Relaxed structures: CoAgAl2

One point defect at a time was put into strained CoAgAl2: Al-on-Co antisite; Co-on-Ag antisite. The perfect cell has 32 atoms. Its lattice was held, and the atoms relaxed.

CoAgAl2 (P4/mmm), under -2.4% of biaxial strain in the (001) plane (on the ordered crystal's own axes), spin-polarized, relaxed in PBEsol (VASP):
{"group": "P4/mmm", "cell": {"a": 2.786, "c": 6.952}, "sites": [["Ag", "1b", 0, 0, 0.5], ["Al", "2h", 0.5, 0.5, 0.2059], ["Co", "1a", 0, 0, 0]]}

A neutral Al-on-Co antisite in CoAgAl2 (P4/mmm), under -2.4% of biaxial strain in the (001) plane (on the ordered crystal's own axes), 32-atom cell, spin-polarized, relaxed in PBEsol (VASP):
{"group": "I4/mmm", "cell": {"a": 7.88, "c": 13.905}, "sites": [["Ag", "4d", 0, 0.5, 0.25], ["Ag", "4e", 0, 0, 0.2542], ["Ag", "8f", 0.25, 0.25, 0.25], ["Al", "2a", 0, 0, 0], ["Al", "16n", 0, 0.2488, 0.3989], ["Al", "16n", 0, 0.2601, 0.1106], ["Co", "2b", 0, 0, 0.5], ["Co", "4c", 0, 0.5, 0], ["Co", "8h", 0.2434, 0.2434, 0]]}

A neutral Co-on-Ag antisite in CoAgAl2 (P4/mmm), under -2.4% of biaxial strain in the (001) plane (on the ordered crystal's own axes), 32-atom cell, spin-polarized, relaxed in PBEsol (VASP):
{"group": "I4/mmm", "cell": {"a": 7.88, "c": 13.905}, "sites": [["Ag", "2b", 0, 0, 0.5], ["Ag", "4c", 0, 0.5, 0], ["Ag", "8h", 0.2462, 0.2462, 0], ["Al", "16n", 0, 0.2442, 0.1421], ["Al", "16n", 0, 0.2504, 0.3522], ["Co", "2a", 0, 0, 0], ["Co", "4d", 0, 0.5, 0.25], ["Co", "4e", 0, 0, 0.2495], ["Co", "8f", 0.25, 0.25, 0.25]]}
